Crystal record: KAlSeTe (P2221)

This crystal was derived from AgAlSTe (I212121) by replacing Ag by K, then replacing S by Se, then rearranging the Se and Te atoms into a pattern of space group P2221.

r2SCAN: meta-GGA DFT (VASP), gave the structure
HSE06: hybrid DFT (VASP), relaxed for itself
PBEsol: plane-wave DFT (VASP), relaxed for itself

Computing times, on virtual CPUs of a shared Intel Xeon server
Method | k-points | One run
r2SCAN (VASP) | 4×3×3 | not given
r2SCAN (GPAW) | 4×3×3 | 6.3 min on 8 CPUs
PBEsol (VASP) | 4×3×3 | not given
LAK (VASP) | 4×3×3 | not given
TASK (GPAW) | 4×3×3 | 5.3 min on 6 CPUs
HSE06 (VASP) | 2×2×2 | not given
DSH (VASP) | 2×2×2 | not given
One run is the wall time to compute the 16-atom cell from scratch, at fixed geometry with those k-points, plus any analysis of its bands, orbitals and charges, which differs between methods. One run of DSH (VASP) leaves out the run for its permittivity. Semilocal runs correct the energies, forces and stresses of HSE06 (VASP) for a coarse k-mesh, and a single run's time leaves them out.

A machine-learned potential finds that this structure, once disturbed, distorts and gains at least 11 meV per atom. Spin-orbit coupling is left out of the properties listed below, though the crystal holds Te. The HSE06 k-mesh is coarse, which can put its gap about 0.05 eV off.

Band gap (eV): r2SCAN gives 2.72, HSE06 gives 3.05, PBEsol gives 2.02
Formation energy (eV/atom): r2SCAN gives −1.108, HSE06 gives −1.068, PBEsol gives −0.890
Volume per atom (Å³): r2SCAN gives 32.41, HSE06 gives 32.77, PBEsol gives 31.63
Harmonic-mean electron mass (m_e): r2SCAN gives 0.279, PBEsol gives 0.243

In r2SCAN the gap is direct in this ordered cell; the valence edge is mainly Te p; the conduction edge is mainly Al s, Se s and Te s. TASK in the program GPAW disagrees on the band gap, giving 4.14 eV.

At 0 K, the machine-learned potential PET-OMat-S finds it unstable, with imaginary vibration at the zone centre (down to 27i cm⁻¹). In r2SCAN another ordering, of space group Cc, lies 8 meV/atom lower.

data_KAlSeTe
_symmetry_space_group_name_H-M 'P2221'
_symmetry_Int_Tables_number 17
_cell_length_a 7.523
_cell_length_b 7.529
_cell_length_c 9.155
_cell_angle_alpha 90
_cell_angle_beta 90
_cell_angle_gamma 90
loop_
_atom_site_label
_atom_site_fract_x
_atom_site_fract_y
_atom_site_fract_z
Al1 0.2655 0.2663 0.125
Se1 0.5 0.1124 0.25
Te1 0 0.4321 0.25
K1 0.268 0.2331 0.6229
Se2 0.4199 0.5 0
Te2 0.1007 0 0